Relaxed structures: Ti3Mo2Co

In Ti3Mo2Co, every Ti atom was replaced by Nb or Ta. Each began in the structure of Ti3Mo2Co, and the atoms and the lattice relaxed within its symmetry.

Ti3Mo2Co (P4/mmm), spin-polarized, relaxed in mBEEF (VASP):
{"group": "P4/mmm", "cell": {"a": 3.087, "c": 9.286}, "sites": [["Co", "1d", 0.5, 0.5, 0.5], ["Mo", "2h", 0.5, 0.5, 0.1714], ["Ti", "1a", 0, 0, 0], ["Ti", "2g", 0, 0, 0.3417]]}

Nb3Mo2Co (P4/mmm), relaxed in HSE12 (our DFT code):
{"group": "P4/mmm", "cell": {"a": 3.177, "c": 9.341}, "sites": [["Co", "1d", 0.5, 0.5, 0.5], ["Mo", "2h", 0.5, 0.5, 0.1752], ["Nb", "1a", 0, 0, 0], ["Nb", "2g", 0, 0, 0.3368]]}

Ta3Mo2Co (P4/mmm), relaxed in PBEsol (our DFT code):
{"group": "P4/mmm", "cell": {"a": 3.168, "c": 9.295}, "sites": [["Co", "1d", 0.5, 0.5, 0.5], ["Mo", "2h", 0.5, 0.5, 0.1745], ["Ta", "1a", 0, 0, 0], ["Ta", "2g", 0, 0, 0.341]]}

Ta3Mo2Co (P4/mmm), relaxed in mBEEF (VASP):
{"group": "P4/mmm", "cell": {"a": 3.159, "c": 9.264}, "sites": [["Co", "1d", 0.5, 0.5, 0.5], ["Mo", "2h", 0.5, 0.5, 0.175], ["Ta", "1a", 0, 0, 0], ["Ta", "2g", 0, 0, 0.3399]]}

Ta3Mo2Co (P4/mmm), relaxed in HSE06 (our DFT code):
{"group": "P4/mmm", "cell": {"a": 3.177, "c": 9.368}, "sites": [["Co", "1d", 0.5, 0.5, 0.5], ["Mo", "2h", 0.5, 0.5, 0.1753], ["Ta", "1a", 0, 0, 0], ["Ta", "2g", 0, 0, 0.3384]]}

Ta3Mo2Co (P4/mmm), relaxed in HSE12 (our DFT code):
{"group": "P4/mmm", "cell": {"a": 3.177, "c": 9.381}, "sites": [["Co", "1d", 0.5, 0.5, 0.5], ["Mo", "2h", 0.5, 0.5, 0.1754], ["Ta", "1a", 0, 0, 0], ["Ta", "2g", 0, 0, 0.3376]]}
